Relaxed structures: Cu3Si

Films of Cu3Si were cut with (111) or (311) faces. Each has the bulk's composition, and bare surfaces. The in-plane lattice was held at the bulk's, and all atoms relaxed.

Cu3Si (Pm-3m), relaxed in r2SCAN (VASP):
{"group": "Pm-3m", "cell": {"a": 3.597}, "sites": [["Cu", "3c", 0, 0.5, 0.5], ["Si", "1a", 0, 0, 0]]}

Cu3Si (Pm-3m), relaxed in PBEsol (GPAW):
{"group": "Pm-3m", "cell": {"a": 3.6}, "sites": [["Cu", "3c", 0, 0.5, 0.5], ["Si", "1a", 0, 0, 0]]}

The (111) surface of Cu3Si (Pm-3m), 10.4 Å film, relaxed in r2SCAN (VASP):
20
Lattice="5.0875 0 0 -2.5437 4.4059 0 0 0 21.2897" pbc="T T F"
Si 2.544 1.469 6.432
Cu 0 1.466 6.481
Cu -1.274 3.673 6.481
Cu 1.274 3.673 6.481
Si 0 2.937 8.47
Cu 1.275 0.736 8.586
Cu 3.812 0.736 8.586
Cu 2.544 2.933 8.586
Si 0 0 10.645
Cu 2.544 0 10.645
Cu -1.272 2.203 10.645
Cu 1.272 2.203 10.645
Cu 0 1.473 12.704
Cu -1.268 3.67 12.704
Cu 1.268 3.67 12.704
Si 2.544 1.469 12.82
Cu 1.27 0.733 14.809
Cu 3.818 0.733 14.809
Cu 2.544 2.94 14.809
Si 0 2.937 14.858

The (111) surface of Cu3Si (Pm-3m), 10.4 Å film, relaxed in PBEsol (GPAW):
20
Lattice="5.0907 0 0 -2.5453 4.4087 0 0 0 21.2897" pbc="T T F"
Si 2.545 1.47 6.438
Cu 0 1.466 6.471
Cu -1.276 3.676 6.471
Cu 1.276 3.676 6.471
Si 0 2.939 8.462
Cu 1.275 0.736 8.586
Cu 3.815 0.736 8.586
Cu 2.545 2.936 8.586
Si 0 0 10.645
Cu 2.545 0 10.645
Cu -1.273 2.204 10.645
Cu 1.273 2.204 10.645
Cu 0 1.473 12.704
Cu -1.27 3.672 12.704
Cu 1.27 3.672 12.704
Si 2.545 1.47 12.828
Cu 1.27 0.733 14.818
Cu 3.821 0.733 14.818
Cu 2.545 2.943 14.818
Si 0 2.939 14.852

The (311) surface of Cu3Si (Pm-3m), 9.7 Å film, relaxed in r2SCAN (VASP):
36
Lattice="5.0875 0 0 -2.5437 8.4366 0 0 0 21.6583" pbc="T T F"
Cu 2.544 6.255 6.605
Si 0 6.51 6.568
Cu 1.261 2.157 6.795
Cu 3.826 2.157 6.795
Cu 0 4.229 7.252
Si 2.544 3.991 7.448
Cu -1.287 8.201 7.563
Cu 1.287 8.201 7.563
Si 0 1.548 8.707
Cu -1.267 5.834 8.696
Cu 1.267 5.834 8.696
Cu 2.544 1.528 8.788
Cu 1.256 3.5 9.627
Cu 3.832 3.5 9.627
Si 0 7.669 9.76
Cu 2.544 7.675 9.823
Cu 1.272 1.15 10.829
Cu 3.816 1.15 10.829
Cu 0 5.369 10.829
Si 2.544 5.369 10.829
Cu 2.544 3.063 11.836
Si 0 3.068 11.898
Cu -1.256 7.238 12.031
Cu 1.256 7.238 12.031
Cu 0 0.773 12.87
Si 2.544 0.753 12.951
Cu -1.267 4.903 12.962
Cu 1.267 4.903 12.962
Cu 1.287 2.537 14.095
Cu 3.8 2.537 14.095
Si 2.544 6.746 14.21
Cu 0 6.509 14.406
Cu 1.283 0.144 14.864
Cu 3.805 0.144 14.864
Si 0 4.227 15.09
Cu 2.544 4.483 15.053

The (311) surface of Cu3Si (Pm-3m), 9.7 Å film, relaxed in PBEsol (GPAW):
36
Lattice="5.0907 0 0 -2.5453 8.4419 0 0 0 21.6583" pbc="T T F"
Cu 2.545 6.255 6.601
Si 0 6.482 6.572
Cu 1.265 2.15 6.769
Cu 3.826 2.15 6.769
Cu 0 4.206 7.283
Si 2.545 3.993 7.447
Cu -1.287 8.205 7.538
Cu 1.287 8.205 7.538
Si 0 1.555 8.697
Cu -1.268 5.84 8.7
Cu 1.268 5.84 8.7
Cu 2.545 1.526 8.777
Cu 1.26 3.5 9.628
Cu 3.831 3.5 9.628
Si 0 7.68 9.759
Cu 2.545 7.685 9.812
Cu 1.273 1.151 10.829
Cu 3.818 1.151 10.829
Cu 0 5.372 10.829
Si 2.545 5.372 10.829
Cu 2.545 3.059 11.846
Si 0 3.064 11.899
Cu -1.26 7.244 12.031
Cu 1.26 7.244 12.031
Cu 0 0.777 12.881
Si 2.545 0.748 12.961
Cu -1.268 4.904 12.958
Cu 1.268 4.904 12.958
Cu 1.287 2.539 14.12
Cu 3.803 2.539 14.12
Si 2.545 6.752 14.212
Cu 0 6.539 14.375
Cu 1.281 0.153 14.889
Cu 3.81 0.153 14.889
Si 0 4.262 15.086
Cu 2.545 4.489 15.057
